Crystal record: Ga2Al3Se8 (C2/m)

Ga2Al3Se8 was modelled from Ga2Al3O8 (C2/m) by replacing O by Se.

We optimised the atoms and lattice with plane-wave r2SCAN, keeping the symmetry. For comparison we relaxed it with the hybrid HSE06 and PBEsol.

Computing times, on virtual CPUs of a shared AMD EPYC server
Method | k-points | One run
r2SCAN | 6×6×6 | 1.7 min on 2 CPUs
PBEsol | 6×6×6 | 89 s on 1 CPU
r2SCAN (second run) | 6×6×6 | 82 s on 2 CPUs
HSE06 | 6×6×6 | 2.2 min on 16 CPUs
One run is the wall time to compute the 13-atom cell from scratch, at fixed geometry with those k-points, plus any analysis of its bands, orbitals and charges, which differs between methods.

HSE06 tends to make a metal's bands too wide and its moments too large, so a GGA is often nearer to measurement. The density of states is a broadened average over interpolated bands, and can be 20% or more from the value at the Fermi level itself.

The crystal is monoclinic (C2/m). Its primitive cell in extended XYZ format, in Å:
13
Lattice="5.4306 3.1116 -3.7702 5.4306 3.1116 3.7702 1.015 -6.4149 0" pbc="T T T"
Se 2.019 -4.047 0
Se 9.857 3.855 0
Se 4.331 0.554 0
Se 7.546 -0.746 0
Se 7.053 2.182 -2.037
Se 4.823 -2.373 2.037
Se 4.823 -2.373 -2.037
Se 7.053 2.182 2.037
Al 0 0 0
Al 5.938 -0.096 -1.824
Al 5.938 -0.096 1.824
Ga 4.517 -3.606 0
Ga 7.359 3.414 0

At 0 K, r2SCAN finds no imaginary vibration at the zone centre.

Formation energy (eV/atom): r2SCAN gives −0.755, HSE06 gives −0.730, PBEsol gives −0.643
Volume per atom (Å³): r2SCAN gives 22.04, HSE06 gives 21.90, PBEsol gives 21.62
Bulk modulus (GPa): PBEsol gives 65
Density of states within 0.4 eV of E_F (states/eV per atom): r2SCAN gives 0.27, HSE06 gives 0.23, PBEsol gives 0.27
Shear modulus (GPa): PBEsol gives 29
Debye temperature from elasticity (K): PBEsol gives 288

It has no band gap in r2SCAN, and the states at the Fermi level are mainly Se p. It has none in HSE06 either.